Computed properties of Rb2AuAgTe2 (C2/m)

Rb2AuAgTe2 was derived from Rb2AuCuSe2 (C2/m) by replacing Cu by Ag, then replacing Se by Te.

Method
Structure relaxed by r2SCAN in our DFT code. Also run on that structure: the hybrid HSE06 (our DFT code). Relaxed separately: PBEsol (our DFT code).

Computing times, on virtual CPUs of a shared AMD EPYC server
Method | k-points | One run
r2SCAN (our DFT code) | 6×6×5 | 87 s on 1 CPU
PBEsol (our DFT code) | 6×6×5 | 56 s on 1 CPU
r2SCAN+D4 (our DFT code) | 6×6×5 | 76 s on 2 CPUs
mTASK (VASP) | 6×6×5 | not given
PBE0 (VASP) | 3×3×3 | not given
HSE06 (our DFT code) | 3×3×3 | 50 s on 1 CPU
One run is the wall time to compute the 6-atom cell from scratch, at fixed geometry with those k-points, plus any analysis of its bands, orbitals and charges, which differs between methods.

Spin-orbit coupling is left out of the properties listed below, though the crystal holds Te.

Structure
data_Rb2AuAgTe2
_symmetry_space_group_name_H-M 'C2/m'
_symmetry_Int_Tables_number 12
_cell_length_a 16.488
_cell_length_b 5.326
_cell_length_c 5.635
_cell_angle_alpha 90
_cell_angle_beta 91.43
_cell_angle_gamma 90
loop_
_atom_site_label
_atom_site_fract_x
_atom_site_fract_y
_atom_site_fract_z
Ag1 0 0 0
Te1 0.1357 0 0.7531
Rb1 0.6393 0 0.2635
Au1 0 0 0.5

Stability
At 0 K, r2SCAN finds no imaginary vibration at the zone centre, though PBEsol finds almost no stiffness against one strain.

Properties
Property | Method and value
Band gap (eV) | r2SCAN gives 1.78, HSE06 gives 2.13, PBEsol gives 1.31
Formation energy (eV/atom) | r2SCAN gives −0.760, PBEsol gives −0.576
Volume per atom (Å³) | r2SCAN gives 41.22, PBEsol gives 39.84
Mean static permittivity | r2SCAN gives 7.4, PBEsol gives 8.5
Harmonic-mean electron mass (m_e) | r2SCAN gives 0.386, PBEsol gives 0.317

In r2SCAN the gap is indirect; the valence edge is mainly Te p. mTASK in the program VASP disagrees on the harmonic-mean electron mass, giving 0.644 m_e. PBE0 typically makes a semiconductor's gap 0.5 eV too wide. The hybrid PBE0 in the program VASP disagrees on the band gap, giving 2.82 eV.